Relaxed structures: CoNiSi2

Superlattices of CoNiSi2 and CoPdSi2 were built with (010) interfaces. Each has n planes of Ni and then n of Pd, and n was varied. Each stands free: its atoms and lattice relaxed, so the two kinds of layer share one in-plane lattice. The two pure crystals are given unstrained, in the same structure.

Co2NiPdSi4 (P1), 1 + 1 superlattice, relaxed in PBEsol (VASP):
8
Lattice="-0.0491 4.5121 0.0205 -0.0188 0.0203 4.5134 4.5183 -0.0304 -0.0189" pbc="T T T"
Ni 0.671 0.435 0.661
Si 2.818 4.065 0.708
Si 0.718 2.622 1.526
Co 2.919 1.768 1.561
Pd 3.818 4.042 2.907
Si 1.563 0.52 2.97
Co 1.533 2.72 3.844
Si 3.76 1.836 3.884

Co2NiPdSi4 (P1), 2 + 2 superlattice, relaxed in r2SCAN (VASP):
16
Lattice="0.0559 -4.5098 0.0072 -4.5155 0.0371 -0.002 -0.004 0.0144 -9.0498" pbc="T T T"
Ni -3.786 -4.041 -8.429
Si -1.592 -0.4 -8.437
Co -1.54 -2.692 -7.532
Si -3.745 -1.849 -7.546
Si -2.886 -3.952 -6.154
Pd -0.673 -0.412 -6.186
Si -0.764 -2.595 -5.185
Co -2.934 -1.732 -5.225
Pd -3.826 -4.008 -3.832
Si -1.621 -0.512 -3.702
Co -1.544 -2.709 -2.879
Si -3.773 -1.809 -2.861
Ni -0.637 -0.451 -1.553
Si -2.829 -4.048 -1.478
Si -0.655 -2.671 -0.684
Co -2.905 -1.785 -0.673

Co2NiPdSi4 (P1), 2 + 2 superlattice, relaxed in PBEsol (VASP):
16
Lattice="0.0524 -4.507 0.0057 -4.5131 0.0336 -0.0024 -0.0048 0.0113 -9.0442" pbc="T T T"
Ni -3.791 -4.045 -8.421
Si -1.59 -0.408 -8.425
Co -1.54 -2.695 -7.524
Si -3.745 -1.853 -7.539
Pd -0.672 -0.416 -6.178
Si -2.888 -3.961 -6.146
Si -0.764 -2.601 -5.187
Co -2.935 -1.737 -5.22
Pd -3.822 -4.012 -3.832
Si -1.613 -0.507 -3.709
Co -1.545 -2.71 -2.883
Si -3.773 -1.813 -2.868
Ni -0.64 -0.447 -1.554
Si -2.84 -4.045 -1.481
Si -0.659 -2.665 -0.687
Co -2.907 -1.782 -0.676
